Computed properties of Na2MnSnTe4 (P-4)

This crystal was modelled from Na2MnSnSe4 (I-4) by replacing Se by Te.

Method
The geometry is from PBEsol (VASP, 500 eV cutoff) under symmetry constraints. Single-point runs followed with the hybrid HSE06 (VASP). Values from the machine-learned potential PET-OMat-S+D3(BJ) follow a separate relaxation.

Computing times, on virtual CPUs of a shared Intel Xeon server
Method | k-points | One run
PBEsol (VASP) | 4×4×3 | not given
r2SCAN (VASP) | 4×4×3 | not given
TASK (VASP) | 4×4×3 | not given
HSE06 (VASP) | 2×2×2 | not given
DD-PBE0 (VASP) | 2×2×2 | not given
PET-OMat-S+D3(BJ) | n/a | under 1 s on 1 CPU
PBEsol+DMFT (w2dynamics) | 6×6×6 | 9.9 min on 8 CPUs
One run is the wall time to compute the 16-atom cell from scratch, at fixed geometry with those k-points, plus any analysis of its bands, orbitals and charges, which differs between methods. One run of DD-PBE0 (VASP) leaves out the run for its permittivity. DMFT's k-points and times are for primitive cells, which can have fewer atoms, and one run covers its bands and all the iterations of its loop.

To within 0.02 Å, the relaxed crystal has the higher symmetry I-4. In a test of crystals so near a higher symmetry, about one in twenty had stopped over 1 meV per atom short of its minimum. Spin-orbit coupling is left out of the properties listed below, though the crystal holds Te. The formation energy's elemental references include antiferromagnetic fcc Mn. Optical values are for the mean permittivity over polarisations, from direct transitions, broadened by 0.1 eV or more, and lack excitons, local fields and phonons. They have a k-mesh of their own (6×6×4), which can leave them a few per cent off. For HSE06 they come from the transitions of PBEsol, all moved by the difference between the direct gaps, which can jump by a few tenths of an eV where that gap changes its k-point or its bands. The onset of absorption is not the band gap. In tests on known crystals, it was typically 23% too low in PBEsol and 8% too low in r2SCAN, but 9% too high with the hybrid HSE06. Where d or f shells are partly filled, semilocal DFT can put their empty levels several eV too low, or make an insulator a metal, and the spectrum is then far off. Bulk Na2MnSnTe4 was computed with one antiparallel order, which can lower its symmetry. At its relaxed geometry under PBEsol, the parallel order ends about 30 meV per magnetic atom higher, and no other order was tried. A review of the runs doubts the onset of strong absorption (10 per μm) from HSE06 (VASP) and DD-PBE0 (VASP), as the result may have an error that comes from the set-up or the analysis.

Structure
Tetragonal, P-4 (No. 81), with a = 7.431 Å, c = 10.009 Å
Na 1a (0, 0, 0), 2g (0, 1/2, 0.2507), 1d (1/2, 1/2, 1/2)
Mn 1b (0, 0, 1/2), 1c (1/2, 1/2, 0)
Te 4h (0.203, 0.253, 0.6066), 4h (0.297, 0.247, 0.1069)
Sn 2g (1/2, 0, 0.2499)

Stability
At 0 K, PET-OMat-S+D3(BJ) finds it unstable, with imaginary vibration at the zone centre (down to 36i cm⁻¹).

Properties
Band gap (eV): PBEsol gives 0.43, HSE06 gives 1.52
Formation energy (eV/atom): PBEsol gives −0.365, PET-OMat-S+D3(BJ) gives −0.427
Volume per atom (Å³): PBEsol gives 34.55, PET-OMat-S+D3(BJ) gives 32.51
Onset of strong absorption (10 per μm), in eV: PBEsol gives 1.54, HSE06 gives 1.62

In PBEsol the gap is indirect; the valence edge is mainly Te p and Mn d; the conduction edge is mainly Mn d and Te p. r2SCAN in the program VASP disagrees on the formation energy, giving −0.666 eV/atom. Dynamical mean-field theory (PBEsol+DMFT in w2dynamics; U = 6 eV and J = 0.76 eV on Mn d; a static U of 2 eV on Te p) describes the paramagnet at 600 K. Such results depend on U and J, and a gap is typically 0.6 eV off. The paramagnet is an insulator, whose states are 19% Mn d just below the gap and 3% just above. It has a gap of about 1.0 eV and unscreened d moments of up to 4.7 μB.